Relaxed structures from a DFT study of vanadium (V, which isn't a vacancy) on C's site in SiC (F-43m)

They can include metastable forms and reference structures, such as a clean host or a free molecule. Learned potentials proposed many of the starting structures, and made any amorphous part.

A periodic cell (C35Si36V, charge +1, net moment 2 μB), relaxed in HSE06:
72
Lattice="0 -4.3567 8.7134 8.7134 0 4.3567 -4.3567 8.7134 0" pbc="T T T"
C -1.052 3.235 1.072
Si 0.112 2.066 2.067
Si -2.156 4.327 2.188
Si 2.175 4.393 2.195
Si -0.016 6.544 2.196
Si 2.262 -0.03 2.474
C -1.044 1.076 3.24
C 1.111 3.237 3.225
C -1.091 5.436 3.273
C 3.254 5.468 3.286
C 1.075 7.63 3.276
C 1.073 -1.133 3.352
C 3.336 1.132 3.378
Si -2.153 2.183 4.336
Si -0.004 4.323 4.333
Si 3.997 8.634 4.265
Si -0.01 0.008 4.386
Si 4.396 0.008 4.414
Si 2.184 2.217 4.383
Si 6.502 2.208 4.362
Si 4.337 4.373 4.372
Si -2.175 6.503 4.396
Si 2.121 6.5 4.37
C 1.082 1.125 5.44
C -1.093 3.264 5.445
C 3.265 -1.085 5.457
C 5.465 1.103 5.484
C 3.261 3.295 5.47
C -3.292 5.44 5.467
C 1.05 5.421 5.452
C 5.444 5.431 5.473
C 3.169 7.557 5.487
Si -0.017 -2.162 6.542
Si 4.345 -2.17 6.546
Si 2.178 0.048 6.508
Si -0.008 2.193 6.543
Si 4.354 2.197 6.547
Si -2.191 4.362 6.487
Si 2.167 4.373 6.549
Si 6.523 0.002 6.57
Si 4.353 6.532 6.556
C 5.428 -1.082 7.641
C 1.065 -1.004 7.577
C -1.106 1.111 7.63
C 3.263 1.107 7.626
C 1.077 3.276 7.631
C 5.45 3.27 7.632
C -1.118 5.464 7.634
C 3.254 5.456 7.641
C -3.318 3.282 7.654
Si 6.525 -2.159 8.724
Si 2.245 -1.9 8.674
Si -0.015 0.028 8.718
Si 4.384 0.057 8.719
Si -2.195 2.127 8.742
Si 2.169 2.186 8.717
Si 0.024 4.375 8.714
Si 4.345 4.359 8.714
V 1.795 -4.031 9.053
C 5.405 -3.242 9.791
C 7.604 -1.072 9.82
C 3.319 -0.981 9.833
C 1.074 1.109 9.811
C 5.461 1.133 9.804
C -1.106 3.288 9.828
C 3.248 3.279 9.803
Si 4.345 -2.151 10.905
Si 6.516 0.022 10.899
Si 4.337 2.193 10.891
Si 2.117 4.364 10.854
C 7.505 -3.226 11.912
C 5.425 -1.057 11.993

A periodic cell (C35Si36V, net moment 3 μB), relaxed in HSE06:
72
Lattice="0 -4.3567 8.7134 8.7134 0 4.3567 -4.3567 8.7134 0" pbc="T T T"
C -1.047 3.23 1.07
Si 0.154 2.022 2.023
Si -2.151 4.325 2.185
Si 2.175 4.389 2.189
Si -0.021 6.543 2.196
Si 2.234 -0.047 2.479
C -1.036 1.075 3.235
C 1.111 3.231 3.215
C -1.091 5.431 3.278
C 3.253 5.466 3.282
C 1.073 7.626 3.276
C 1.068 -1.149 3.382
C 3.331 1.122 3.38
Si -2.144 2.181 4.333
Si -0.001 4.316 4.33
Si 4.052 8.661 4.304
Si -0.013 0.004 4.391
Si 4.394 0.007 4.41
Si 2.182 2.215 4.374
Si 6.505 2.205 4.358
Si 4.335 4.375 4.372
Si -2.175 6.498 4.407
Si 2.125 6.504 4.367
C 1.08 1.131 5.436
C -1.093 3.267 5.445
C 1.054 5.418 5.445
C 3.268 -1.082 5.458
C 5.463 1.103 5.483
C 3.258 3.294 5.47
C -3.297 5.439 5.471
C 5.438 5.43 5.478
C 3.164 7.559 5.479
Si 4.346 -2.173 6.546
Si 2.178 0.057 6.502
Si -0.015 2.194 6.544
Si 4.356 2.199 6.545
Si -2.206 4.362 6.499
Si 2.163 4.373 6.55
Si -0.017 -2.167 6.557
Si 6.528 0.001 6.565
Si 4.353 6.545 6.555
C 5.432 -1.079 7.64
C 1.059 -0.975 7.561
C -1.115 1.118 7.635
C 3.264 1.114 7.623
C -3.307 3.269 7.637
C 1.068 3.28 7.635
C 5.452 3.271 7.631
C -1.109 5.473 7.62
C 3.252 5.457 7.64
Si 6.524 -2.158 8.728
Si 2.226 -1.888 8.654
Si -0.02 0.033 8.714
Si 4.384 0.058 8.715
Si -2.215 2.144 8.747
Si 2.163 2.188 8.717
Si 0.015 4.384 8.728
Si 4.344 4.36 8.716
V 1.819 -4.014 9.063
C 5.411 -3.24 9.799
C 7.6 -1.073 9.828
C 3.319 -0.974 9.822
C 1.072 1.108 9.811
C 5.464 1.132 9.8
C -1.102 3.274 9.838
C 3.245 3.277 9.801
Si 4.331 -2.156 10.9
Si 6.512 0.023 10.904
Si 4.342 2.197 10.894
Si 2.121 4.362 10.863
C 7.506 -3.239 11.923
C 5.417 -1.06 11.993

A periodic cell (C35Si36V, charge -1, net moment 2 μB), relaxed in HSE06:
72
Lattice="0 -4.3567 8.7134 8.7134 0 4.3567 -4.3567 8.7134 0" pbc="T T T"
C -1.048 3.232 1.069
Si 0.19 1.983 1.989
Si -2.146 4.322 2.182
Si 2.174 4.382 2.193
Si -0.025 6.548 2.2
Si 2.263 -0.078 2.49
C -1.039 1.078 3.24
C 1.109 3.232 3.216
C -1.091 5.426 3.279
C 3.252 5.463 3.283
C 1.079 7.625 3.277
C 1.063 -1.156 3.386
C 3.337 1.127 3.383
Si -2.142 2.181 4.333
Si 0 4.312 4.329
Si 4.051 8.64 4.274
Si -0.016 0.006 4.386
Si 4.395 0.006 4.406
Si 2.181 2.218 4.368
Si 6.512 2.207 4.358
Si 4.336 4.375 4.371
Si -2.175 6.496 4.405
Si 2.129 6.504 4.367
C 1.081 1.134 5.433
C 1.051 5.419 5.443
C 3.268 -1.082 5.454
C 5.466 1.103 5.484
C -1.096 3.271 5.451
C 3.258 3.293 5.472
C -3.295 5.435 5.476
C 5.441 5.432 5.477
C 3.164 7.556 5.481
Si 2.176 0.055 6.501
Si -0.017 2.197 6.545
Si 4.357 2.199 6.546
Si -2.208 4.362 6.522
Si -0.018 -2.167 6.56
Si 4.341 -2.17 6.552
Si 6.536 0.002 6.568
Si 2.159 4.373 6.551
Si 4.354 6.549 6.554
C 5.435 -1.08 7.638
C 1.051 -0.97 7.553
C -1.116 1.126 7.637
C 3.262 1.114 7.622
C -3.314 3.264 7.636
C 1.061 3.281 7.636
C 5.453 3.271 7.632
C -1.109 5.483 7.622
C 3.251 5.455 7.64
Si 2.247 -1.878 8.625
Si 6.522 -2.159 8.726
Si -0.024 0.032 8.715
Si 4.382 0.055 8.714
Si -2.215 2.165 8.746
Si 2.159 2.189 8.716
Si -0.006 4.384 8.727
Si 4.345 4.359 8.716
V 1.782 -3.974 9.108
C 5.405 -3.243 9.796
C 7.599 -1.073 9.826
C 3.322 -0.973 9.825
C 1.072 1.107 9.814
C 5.461 1.135 9.8
C -1.097 3.271 9.849
C 3.244 3.276 9.797
Si 4.329 -2.154 10.9
Si 6.513 0.027 10.906
Si 4.34 2.204 10.902
Si 2.121 4.361 10.862
C 7.501 -3.236 11.915
C 5.421 -1.059 11.992

A periodic cell (C35Si36V, charge -3), relaxed in HSE06:
72
Lattice="0 -4.3567 8.7134 8.7134 0 4.3567 -4.3567 8.7134 0" pbc="T T T"
C -1.052 3.229 1.063
Si 0.181 1.97 1.975
Si -2.155 4.325 2.176
Si 2.17 4.383 2.182
Si -0.036 6.544 2.187
Si 2.245 -0.076 2.447
C -1.04 1.068 3.234
C 1.105 3.224 3.208
C -1.097 5.42 3.282
C 3.243 5.459 3.274
C 1.068 7.619 3.276
C 1.066 -1.151 3.393
C 3.32 1.111 3.382
Si -2.145 2.171 4.336
Si 6.505 2.197 4.35
Si -0.008 4.308 4.332
Si 4.111 8.643 4.298
Si -0.018 0 4.393
Si 4.383 0.003 4.405
Si 2.175 2.205 4.366
Si 4.33 4.374 4.366
Si -2.181 6.494 4.411
Si 2.124 6.503 4.362
C 1.072 1.13 5.433
C -1.102 3.265 5.447
C 1.051 5.413 5.431
C 3.265 -1.082 5.456
C 5.459 1.102 5.476
C 3.248 3.29 5.468
C -3.31 5.436 5.464
C 5.425 5.421 5.476
C 3.153 7.559 5.466
Si 4.336 -2.187 6.546
Si 2.172 0.058 6.501
Si -0.032 2.193 6.547
Si 4.35 2.196 6.539
Si -2.231 4.37 6.521
Si 2.149 4.378 6.549
Si 4.362 6.569 6.534
Si -0.01 -2.188 6.583
Si 6.531 0.001 6.553
C 5.432 -1.08 7.631
C 1.052 -0.962 7.561
C -1.13 1.125 7.638
C 3.256 1.117 7.617
C -3.322 3.239 7.598
C 1.047 3.282 7.635
C 5.448 3.266 7.631
C -1.102 5.484 7.596
C 3.247 5.459 7.63
Si 2.241 -1.911 8.624
Si 6.519 -2.164 8.728
Si -0.029 0.041 8.711
Si 4.373 0.055 8.705
Si 2.143 2.186 8.714
Si -0.019 4.402 8.744
Si 4.337 4.363 8.714
Si -2.244 2.176 8.755
V 1.845 -4.021 9.049
C 5.412 -3.24 9.802
C 7.599 -1.083 9.834
C 3.31 -0.967 9.811
C 1.066 1.102 9.813
C 5.457 1.121 9.79
C -1.086 3.249 9.85
C 3.232 3.272 9.79
Si 4.298 -2.174 10.879
Si 6.505 0.026 10.904
Si 4.344 2.198 10.89
Si 2.116 4.359 10.866
C 7.5 -3.257 11.932
C 5.407 -1.069 11.984

A periodic cell (C35Si36V, charge -2, net moment 1 μB), relaxed in HSE06:
72
Lattice="0 -4.3567 8.7134 8.7134 0 4.3567 -4.3567 8.7134 0" pbc="T T T"
C -1.045 3.231 1.069
Si 0.185 1.977 1.984
Si -2.144 4.324 2.177
Si 2.179 4.384 2.188
Si -0.027 6.544 2.192
Si 2.274 -0.051 2.466
C -1.035 1.076 3.238
C 1.115 3.227 3.215
C -1.089 5.424 3.279
C 3.255 5.46 3.281
C 1.08 7.622 3.277
C 1.075 -1.145 3.375
C 3.343 1.124 3.393
Si -2.136 2.175 4.335
Si 0.002 4.313 4.331
Si 4.054 8.634 4.27
Si -0.01 0.007 4.386
Si 4.398 0.006 4.413
Si 2.186 2.211 4.374
Si 6.515 2.204 4.356
Si 4.338 4.373 4.37
Si -2.17 6.498 4.403
Si 2.132 6.5 4.368
C 1.083 1.129 5.437
C -1.094 3.267 5.447
C 1.056 5.416 5.439
C 3.272 -1.082 5.454
C 5.473 1.102 5.481
C 3.26 3.292 5.472
C -3.297 5.438 5.467
C 5.439 5.427 5.474
C 3.166 7.554 5.477
Si 4.342 -2.179 6.546
Si 2.182 0.052 6.503
Si -0.017 2.194 6.543
Si 4.359 2.195 6.54
Si -2.203 4.37 6.512
Si 2.16 4.376 6.549
Si 4.36 6.551 6.547
Si -0.013 -2.172 6.561
Si 6.541 0.004 6.562
C 5.439 -1.079 7.635
C 1.062 -0.98 7.564
C -1.112 1.121 7.633
C 3.264 1.115 7.62
C -3.312 3.255 7.622
C 1.058 3.284 7.638
C 5.456 3.269 7.63
C -1.107 5.483 7.607
C 3.255 5.456 7.635
Si 2.262 -1.899 8.648
Si 6.525 -2.164 8.727
Si -0.019 0.032 8.716
Si 4.385 0.062 8.711
Si -2.21 2.157 8.749
Si 2.159 2.187 8.716
Si -0.02 4.397 8.737
Si 4.344 4.361 8.714
V 1.785 -3.997 9.082
C 5.409 -3.242 9.796
C 7.604 -1.077 9.824
C 3.329 -0.961 9.823
C 1.075 1.104 9.814
C 5.466 1.133 9.797
C -1.095 3.259 9.848
C 3.245 3.275 9.793
Si 4.318 -2.164 10.89
Si 6.517 0.026 10.9
Si 4.342 2.199 10.896
Si 2.121 4.361 10.857
C 7.502 -3.24 11.913
C 5.422 -1.063 11.987

A periodic cell (C35Si36V, charge +3), relaxed in DD-RSH-CAM:
72
Lattice="0 -4.3567 8.7134 8.7134 0 4.3567 -4.3567 8.7134 0" pbc="T T T"
C -1.157 3.306 1.065
V 1.977 1.977 1.979
Si 2.221 -0.261 2.224
Si -0.262 2.216 2.214
Si -2.22 4.379 2.184
Si 0.021 6.507 2.181
C 3.25 1.092 3.248
C 1.1 3.253 3.239
C 1.062 -1.156 3.305
C -1.162 1.065 3.301
C -1.09 5.435 3.26
C 3.285 5.47 3.284
C 1.093 7.622 3.258
Si -0.014 -0.006 4.354
Si 4.362 -0.035 4.357
Si 6.513 2.175 4.352
Si -0.031 4.356 4.36
Si 4.359 4.363 4.363
Si -2.182 6.494 4.382
Si 2.182 6.548 4.356
Si 2.184 2.19 4.479
C 3.26 -1.097 5.433
C 1.072 1.092 5.44
C 5.424 1.085 5.429
C -1.092 3.249 5.438
C 1.109 5.431 5.41
C 5.428 5.455 5.443
C 3.28 3.28 5.461
C -3.275 5.423 5.453
C 3.279 7.649 5.465
Si -0.014 -2.18 6.5
Si 2.181 0.016 6.505
Si 6.498 -0.009 6.532
Si -0.01 2.178 6.544
Si 4.361 2.175 6.544
Si -2.177 4.338 6.514
Si 2.172 4.36 6.54
Si 0.023 6.528 6.492
Si 4.334 6.512 6.538
C 1.062 -1.059 7.554
C 5.432 -1.106 7.618
C -1.092 1.079 7.615
C 3.256 1.084 7.618
C -3.246 3.282 7.646
C 1.086 3.265 7.617
C 5.436 3.265 7.626
C -1.046 5.418 7.56
C 3.256 5.437 7.621
Si 2.215 -2.145 8.452
Si 6.543 -2.18 8.695
Si -0.007 -0.002 8.7
Si 4.357 0.005 8.679
Si -2.177 2.147 8.704
Si 2.182 2.189 8.701
Si 6.49 2.176 8.736
Si 0.012 4.346 8.707
Si 4.347 4.352 8.71
C 5.47 -3.282 9.795
C 3.249 -1.116 9.804
C 7.611 -1.091 9.788
C 1.093 1.087 9.782
C 5.412 1.073 9.822
C -1.051 3.203 9.778
C 3.269 3.263 9.804
Si 4.485 -2.179 10.889
Si 6.54 0.002 10.882
Si 2.193 0.127 10.891
Si 4.358 2.192 10.893
Si 2.198 4.342 10.893
C 7.641 -3.249 11.998
C 5.452 -1.076 11.985
Si 4.334 4.335 13.046

A periodic cell (C35Si36V, charge +2, net moment 1 μB), relaxed in DD-RSH-CAM:
72
Lattice="0 -4.3567 8.7134 8.7134 0 4.3567 -4.3567 8.7134 0" pbc="T T T"
Si 0.02 0.026 0.021
C -1.18 3.318 1.063
V 1.912 1.959 1.957
Si 2.233 -0.247 2.21
Si -0.305 2.222 2.222
Si -2.227 4.388 2.184
Si 0.028 6.5 2.181
C 1.08 3.261 3.247
C 1.07 -1.155 3.305
C -1.187 1.063 3.315
C 3.278 1.093 3.26
C -1.09 5.436 3.264
C 3.281 5.467 3.283
C 1.1 7.618 3.261
Si -0.013 -0.006 4.349
Si 4.362 -0.024 4.347
Si 6.506 2.18 4.346
Si -0.019 4.358 4.361
Si 4.357 4.359 4.357
Si -2.179 6.499 4.381
Si 2.194 6.553 4.358
Si 2.192 2.167 4.454
C 3.267 -1.095 5.432
C 1.072 1.087 5.437
C 5.427 1.085 5.432
C -1.093 3.249 5.436
C 1.117 5.441 5.412
C 5.42 5.459 5.442
C 3.275 3.276 5.454
C -3.274 5.423 5.454
C 3.285 7.66 5.465
Si -0.012 -2.178 6.504
Si 2.184 0.014 6.504
Si 6.495 -0.011 6.535
Si -0.008 2.175 6.538
Si 4.358 2.174 6.54
Si -2.173 4.337 6.515
Si 2.174 4.359 6.535
Si 0.027 6.529 6.49
Si 4.335 6.521 6.54
C -1.036 5.415 7.544
C 1.072 -1.061 7.553
C 5.432 -1.107 7.617
C -1.091 1.074 7.61
C 3.262 1.083 7.617
C 1.089 3.262 7.614
C 5.433 3.268 7.626
C 3.255 5.437 7.62
C -3.246 3.291 7.656
Si 2.227 -2.163 8.46
Si 6.536 -2.183 8.697
Si -0.005 -0.008 8.7
Si 4.356 -0.004 8.694
Si -2.174 2.147 8.704
Si 2.184 2.186 8.7
Si 6.482 2.178 8.744
Si 0.008 4.343 8.707
Si 4.346 4.354 8.712
C 5.467 -3.288 9.794
C 3.276 -1.106 9.805
C 7.61 -1.093 9.786
C 1.097 1.081 9.779
C 5.409 1.082 9.829
C -1.04 3.185 9.779
C 3.27 3.264 9.807
Si 4.455 -2.191 10.881
Si 6.534 -0.002 10.881
Si 2.203 0.105 10.872
Si 4.357 2.197 10.905
Si 2.2 4.345 10.9
C 7.645 -3.247 12.003
C 5.444 -1.081 11.976

A periodic cell (C35Si36V, charge +1, net moment 2 μB), relaxed in DD-RSH-CAM:
72
Lattice="0 -4.3567 8.7134 8.7134 0 4.3567 -4.3567 8.7134 0" pbc="T T T"
C -1.051 3.234 1.07
Si 0.114 2.066 2.067
Si -2.155 4.326 2.187
Si 2.176 4.393 2.194
Si -0.017 6.544 2.195
Si 2.26 -0.024 2.482
C -1.042 1.075 3.239
C 1.113 3.237 3.224
C -1.092 5.436 3.272
C 3.255 5.468 3.285
C 1.073 7.629 3.275
C 1.073 -1.136 3.354
C 3.341 1.133 3.383
Si -2.152 2.183 4.335
Si -0.004 4.322 4.332
Si 3.986 8.635 4.267
Si -0.009 0.007 4.386
Si 4.398 0.008 4.416
Si 2.185 2.217 4.383
Si 6.502 2.207 4.361
Si 4.338 4.374 4.372
Si -2.175 6.502 4.397
Si 2.119 6.498 4.369
C 1.083 1.126 5.44
C -1.092 3.263 5.444
C 3.266 -1.086 5.458
C 5.466 1.103 5.486
C 3.262 3.295 5.47
C -3.292 5.439 5.468
C 1.049 5.419 5.451
C 5.445 5.432 5.473
C 3.164 7.551 5.488
Si -0.018 -2.162 6.542
Si 4.345 -2.171 6.546
Si 2.178 0.048 6.507
Si -0.007 2.193 6.542
Si 4.354 2.197 6.547
Si -2.191 4.36 6.487
Si 2.168 4.373 6.548
Si 6.524 0.001 6.57
Si 4.352 6.532 6.556
C 5.428 -1.083 7.641
C 1.065 -1.003 7.575
C -1.106 1.112 7.63
C 3.264 1.107 7.626
C 1.078 3.275 7.63
C 5.45 3.27 7.631
C -1.12 5.465 7.635
C 3.254 5.456 7.642
C -3.322 3.283 7.654
Si 6.525 -2.159 8.724
Si 2.244 -1.893 8.678
Si -0.014 0.028 8.717
Si 4.387 0.058 8.719
Si -2.196 2.129 8.741
Si 2.169 2.186 8.716
Si 0.024 4.373 8.711
Si 4.346 4.359 8.714
V 1.792 -4.034 9.051
C 5.402 -3.242 9.789
C 7.604 -1.072 9.82
C 3.324 -0.978 9.835
C 1.074 1.11 9.811
C 5.463 1.134 9.803
C -1.108 3.29 9.83
C 3.248 3.279 9.802
Si 4.347 -2.15 10.907
Si 6.516 0.022 10.899
Si 4.337 2.193 10.89
Si 2.114 4.363 10.851
C 7.499 -3.226 11.907
C 5.426 -1.055 11.994

A periodic cell (C35Si36V, net moment 3 μB), relaxed in DD-RSH-CAM:
72
Lattice="0 -4.3567 8.7134 8.7134 0 4.3567 -4.3567 8.7134 0" pbc="T T T"
C -1.044 3.227 1.069
Si 0.161 2.015 2.017
Si -2.149 4.324 2.184
Si 2.175 4.39 2.189
Si -0.021 6.545 2.195
Si 2.229 -0.042 2.484
C -1.033 1.074 3.234
C 1.112 3.229 3.212
C -1.09 5.43 3.277
C 3.253 5.467 3.282
C 1.074 7.626 3.276
C 1.068 -1.152 3.385
C 3.335 1.122 3.384
Si 8.401 -0.046 4.309
Si -2.142 2.181 4.332
Si 0 4.315 4.329
Si -0.013 0.004 4.391
Si 4.396 0.007 4.411
Si 2.183 2.215 4.374
Si 6.505 2.204 4.357
Si 4.335 4.375 4.372
Si -2.175 6.496 4.408
Si 2.125 6.503 4.368
C 1.081 1.132 5.435
C -1.092 3.266 5.444
C 1.053 5.418 5.445
C 3.269 -1.083 5.458
C 5.465 1.103 5.484
C 3.258 3.294 5.471
C -3.297 5.437 5.472
C 5.439 5.429 5.478
C 3.161 7.556 5.48
Si 4.345 -2.174 6.546
Si 2.178 0.057 6.501
Si -0.014 2.193 6.543
Si 4.357 2.198 6.545
Si -2.205 4.361 6.499
Si 2.163 4.373 6.55
Si -0.018 -2.167 6.555
Si 6.53 0 6.566
Si 4.353 6.544 6.556
C 5.432 -1.079 7.64
C 1.058 -0.972 7.557
C -1.116 1.119 7.635
C 3.264 1.114 7.623
C -3.308 3.271 7.641
C 1.068 3.279 7.635
C 5.453 3.27 7.631
C -1.111 5.472 7.621
C 3.252 5.456 7.64
Si 6.524 -2.158 8.727
Si 2.221 -1.883 8.658
Si -0.02 0.033 8.713
Si 4.385 0.059 8.716
Si -2.215 2.143 8.748
Si 2.163 2.188 8.716
Si 0.014 4.385 8.727
Si 4.344 4.36 8.716
V 1.815 -4.013 9.066
C 5.409 -3.241 9.798
C 7.599 -1.073 9.828
C 3.321 -0.971 9.822
C 1.071 1.109 9.811
C 5.465 1.134 9.8
C -1.104 3.276 9.839
C 3.246 3.276 9.801
Si 4.331 -2.156 10.9
Si 6.512 0.023 10.904
Si 4.343 2.198 10.895
Si 2.12 4.362 10.862
C 7.502 -3.238 11.919
C 5.416 -1.059 11.993

A periodic cell (C35Si36V, charge -1, net moment 2 μB), relaxed in DD-RSH-CAM:
72
Lattice="0 -4.3567 8.7134 8.7134 0 4.3567 -4.3567 8.7134 0" pbc="T T T"
C -1.046 3.23 1.068
Si 0.192 1.981 1.988
Si -2.145 4.319 2.183
Si 2.174 4.383 2.194
Si -0.026 6.55 2.201
Si 2.256 -0.071 2.495
C -1.037 1.076 3.239
C 1.111 3.23 3.215
C -1.091 5.427 3.278
C 3.252 5.464 3.283
C 1.079 7.626 3.277
C 1.062 -1.158 3.387
C 3.338 1.127 3.384
Si -2.141 2.18 4.332
Si 0 4.311 4.327
Si 4.043 8.645 4.28
Si -0.016 0.005 4.386
Si 4.394 0.006 4.405
Si 2.182 2.219 4.368
Si 6.512 2.207 4.357
Si 4.335 4.374 4.37
Si -2.175 6.496 4.404
Si 2.128 6.505 4.367
C 1.082 1.133 5.434
C -1.095 3.269 5.449
C 1.049 5.419 5.443
C 3.267 -1.082 5.454
C 5.467 1.102 5.484
C 3.258 3.293 5.473
C -3.294 5.435 5.475
C 5.441 5.431 5.477
C 3.163 7.553 5.482
Si 2.176 0.054 6.502
Si -0.016 2.197 6.545
Si 4.357 2.199 6.547
Si -2.207 4.361 6.517
Si -0.019 -2.166 6.558
Si 4.34 -2.169 6.553
Si 6.536 0.001 6.569
Si 2.16 4.373 6.552
Si 4.353 6.546 6.556
C 5.435 -1.08 7.638
C 1.05 -0.97 7.552
C -1.116 1.125 7.636
C 3.262 1.113 7.622
C -3.313 3.268 7.641
C 1.063 3.28 7.635
C 5.453 3.27 7.632
C -1.111 5.482 7.624
C 3.252 5.454 7.641
Si 2.241 -1.872 8.631
Si 6.522 -2.158 8.725
Si -0.024 0.031 8.713
Si 4.382 0.055 8.714
Si -2.215 2.161 8.746
Si 2.16 2.189 8.715
Si -0.001 4.384 8.725
Si 4.345 4.358 8.715
V 1.789 -3.982 9.1
C 5.405 -3.243 9.796
C 7.598 -1.073 9.826
C 3.323 -0.971 9.827
C 1.07 1.108 9.813
C 5.461 1.136 9.801
C -1.1 3.275 9.847
C 3.244 3.276 9.797
Si 4.33 -2.152 10.902
Si 6.513 0.026 10.906
Si 4.339 2.206 10.903
Si 2.122 4.36 10.862
C 7.5 -3.235 11.913
C 5.421 -1.059 11.993

A periodic cell (C35Si36V, charge -3), relaxed in DD-RSH-CAM:
72
Lattice="0 -4.3567 8.7134 8.7134 0 4.3567 -4.3567 8.7134 0" pbc="T T T"
C -1.055 3.232 1.063
Si 0.167 1.978 1.985
Si -2.157 4.328 2.177
Si 2.17 4.385 2.183
Si -0.037 6.545 2.188
Si 2.244 -0.082 2.45
C -1.044 1.067 3.237
C 1.105 3.226 3.21
C -1.098 5.422 3.281
C 3.243 5.459 3.274
C 1.069 7.62 3.276
C 1.063 -1.152 3.393
C 3.317 1.11 3.378
Si -2.148 2.17 4.339
Si -0.009 4.312 4.333
Si 4.117 8.646 4.302
Si -0.019 0.001 4.394
Si 4.381 0.004 4.404
Si 2.174 2.204 4.366
Si 6.506 2.196 4.35
Si 4.329 4.373 4.365
Si -2.181 6.494 4.411
Si 2.126 6.504 4.362
C 1.072 1.129 5.432
C -1.101 3.264 5.446
C 1.052 5.416 5.431
C 3.264 -1.082 5.456
C 5.458 1.101 5.475
C 3.248 3.289 5.467
C -3.31 5.436 5.465
C 5.424 5.422 5.474
C 3.157 7.561 5.466
Si 4.334 -2.187 6.546
Si 2.172 0.059 6.502
Si -0.032 2.192 6.546
Si 4.349 2.194 6.539
Si -2.229 4.368 6.516
Si 2.15 4.379 6.547
Si 4.359 6.566 6.535
Si -0.012 -2.188 6.58
Si 6.53 0.001 6.553
C 5.431 -1.082 7.631
C 1.05 -0.962 7.562
C -1.129 1.124 7.637
C 3.256 1.115 7.618
C -3.318 3.24 7.599
C 1.05 3.281 7.633
C 5.448 3.265 7.631
C -1.104 5.479 7.596
C 3.247 5.458 7.63
Si 2.244 -1.905 8.618
Si 6.52 -2.165 8.728
Si -0.03 0.043 8.712
Si 4.373 0.055 8.705
Si 2.145 2.185 8.715
Si -0.012 4.4 8.742
Si 4.336 4.363 8.714
Si -2.242 2.172 8.752
V 1.857 -4.024 9.045
C 5.414 -3.24 9.803
C 7.599 -1.083 9.833
C 3.309 -0.969 9.812
C 1.065 1.103 9.814
C 5.455 1.121 9.792
C -1.088 3.25 9.846
C 3.233 3.272 9.791
Si 4.3 -2.174 10.88
Si 6.505 0.025 10.903
Si 4.344 2.199 10.891
Si 2.12 4.36 10.868
C 7.505 -3.257 11.935
C 5.407 -1.07 11.984

A periodic cell (C35Si36V, charge -2, net moment 1 μB), relaxed in DD-RSH-CAM:
72
Lattice="0 -4.3567 8.7134 8.7134 0 4.3567 -4.3567 8.7134 0" pbc="T T T"
C -1.045 3.229 1.068
Si 0.184 1.978 1.985
Si -2.143 4.323 2.178
Si 2.18 4.385 2.188
Si -0.028 6.545 2.192
Si 2.266 -0.053 2.475
C -1.035 1.075 3.238
C 1.116 3.228 3.215
C -1.089 5.424 3.278
C 3.255 5.461 3.281
C 1.08 7.622 3.276
C 1.071 -1.15 3.378
C 3.343 1.124 3.39
Si -2.136 2.175 4.335
Si 0.001 4.314 4.331
Si 4.05 8.642 4.277
Si -0.012 0.007 4.387
Si 4.397 0.006 4.411
Si 2.187 2.211 4.373
Si 6.515 2.204 4.356
Si 4.337 4.373 4.37
Si -2.169 6.496 4.404
Si 2.134 6.501 4.369
C 1.084 1.129 5.436
C -1.093 3.267 5.446
C 1.056 5.417 5.441
C 3.271 -1.082 5.454
C 5.472 1.1 5.481
C 3.261 3.291 5.472
C -3.297 5.437 5.468
C 5.439 5.427 5.474
C 3.166 7.553 5.479
Si 4.341 -2.177 6.546
Si 2.183 0.053 6.502
Si -0.017 2.194 6.541
Si 4.358 2.193 6.54
Si -2.2 4.369 6.507
Si 2.163 4.375 6.547
Si 4.357 6.547 6.548
Si -0.017 -2.17 6.557
Si 6.541 0.004 6.562
C 5.439 -1.08 7.636
C 1.058 -0.977 7.559
C -1.112 1.121 7.632
C 3.265 1.113 7.621
C -3.31 3.259 7.627
C 1.062 3.281 7.635
C 5.456 3.268 7.63
C -1.109 5.481 7.611
C 3.256 5.455 7.635
Si 2.256 -1.888 8.646
Si 6.526 -2.165 8.726
Si -0.021 0.032 8.716
Si 4.384 0.061 8.713
Si -2.208 2.153 8.748
Si 2.162 2.186 8.717
Si -0.011 4.393 8.732
Si 4.343 4.36 8.714
V 1.792 -3.997 9.079
C 5.41 -3.244 9.795
C 7.603 -1.077 9.822
C 3.33 -0.964 9.825
C 1.075 1.105 9.813
C 5.465 1.134 9.798
C -1.097 3.264 9.845
C 3.246 3.275 9.794
Si 4.322 -2.162 10.891
Si 6.518 0.026 10.899
Si 4.34 2.201 10.898
Si 2.124 4.361 10.858
C 7.502 -3.238 11.913
C 5.423 -1.062 11.988
